Orthorhombic Ag2Au2SSe from first principles

The starting structure is that of AgCuS (Cmc2_1), with Cu replaced by Au and half of the S replaced by Se in one ordered arrangement.

How was it computed?
PBE: plane-wave DFT (VASP), gave the structure
SevenNet-0: machine-learned potential, relaxed for itself
r2SCAN: meta-GGA DFT (GPAW), at the PBE geometry

Computing times, on virtual CPUs of a shared server
Method | k-points | One run
PBE (VASP) | 10×10×5 | not given
r2SCAN (GPAW) | 10×10×5 | 4.2 min on 6 CPUs
SevenNet-0 | n/a | under 1 s on 1 CPU
One run is the wall time to compute the 6-atom cell from scratch, at fixed geometry with those k-points, plus any analysis of its bands, orbitals and charges, which differs between methods.

A machine-learned potential finds that this structure, once disturbed, distorts and gains at least 60 meV per atom. The formation energy's elemental references include the S8 molecule.

What does the calculation predict?
Band gap (eV): PBE gives 0.10, r2SCAN gives 0.24
Formation energy (eV/atom): PBE gives 0.012, SevenNet-0 gives 0.018
Volume per atom (Å³): PBE gives 23.76, SevenNet-0 gives 23.12
Bulk modulus (GPa): SevenNet-0 gives 30

The PBE gap is so narrow that the bands may be crossed or inverted.

What is known of its stability?
At 0 K, SevenNet-0 finds a vibration that is very soft or unstable.

Where are the atoms?
data_Ag2Au2SSe
_symmetry_space_group_name_H-M 'Amm2'
_symmetry_Int_Tables_number 38
_cell_length_a 7.919
_cell_length_b 4.541
_cell_length_c 7.93
_cell_angle_alpha 90
_cell_angle_beta 90
_cell_angle_gamma 90
loop_
_atom_site_label
_atom_site_fract_x
_atom_site_fract_y
_atom_site_fract_z
S1 0 0 0.8175
Se1 0.5 0 0.2014
Ag1 0.2422 0 0.0075
Au1 0.5 0 0.5582
Au2 0 0 0.408